HgGaSe2 (I-42m)

HgGaSe2 was built from InGaTe2 (I222; itself made from InTe by substitution) by replacing Te by Se, then replacing In by Hg.

How was it computed?
GPAW relaxed the cell in PBE, with GPAW's PBE PAW data sets, plane waves to 550 eV, Gaussian smearing of 0.1 eV. That geometry also served for the hybrid HSE06@PBE (GPAW). A copy was also relaxed with the machine-learned potential MACE-MPA-0.

Computing times, on virtual CPUs of a shared server
Method | k-points | One run
PBE (GPAW) | 7×7×7 | 2.3 min on 4 CPUs
HSE06@PBE (GPAW) | 4×4×4 | 5.1 min on 4 CPUs
MACE-MPA-0 | n/a | under 1 s on 1 CPU
One run is the wall time to compute the 8-atom cell from scratch, at fixed geometry with those k-points, plus any analysis of its bands, orbitals and charges, which differs between methods.

The cell's proportions changed by 27% as it relaxed. A machine-learned potential finds that this structure, once disturbed, distorts and gains at least 61 meV per atom. Spin-orbit coupling is left out of the properties listed below, though the crystal holds Hg.

Where are the atoms?
The crystal is tetragonal (I-42m). Its primitive cell in fractional coordinates:
a, b, c = 6.525, 6.525, 6.525 Å; α, β, γ = 116.16°, 96.79°, 116.16°
Ga 0 0.5 0.5
Ga 0.5 0.5 0
Hg 0 0 0
Hg 0.5 0 0.5
Se 0.8661 0.5 0.9378
Se 0.5622 0.9283 0.0622
Se 0.4378 0.5 0.3661
Se 0.1339 0.0717 0.6339

What is known of its stability?
At 0 K, MACE-MPA-0 finds it unstable, with imaginary vibration at the zone centre (down to 41i cm⁻¹).

What does the calculation predict?
Property | Method and value
Band gap (eV) | PBE gives 0.22, HSE06@PBE gives 0.57
Formation energy (eV/atom) | PBE gives −0.258, MACE-MPA-0 gives −0.236
Volume per atom (Å³) | PBE gives 25.78, MACE-MPA-0 gives 26.92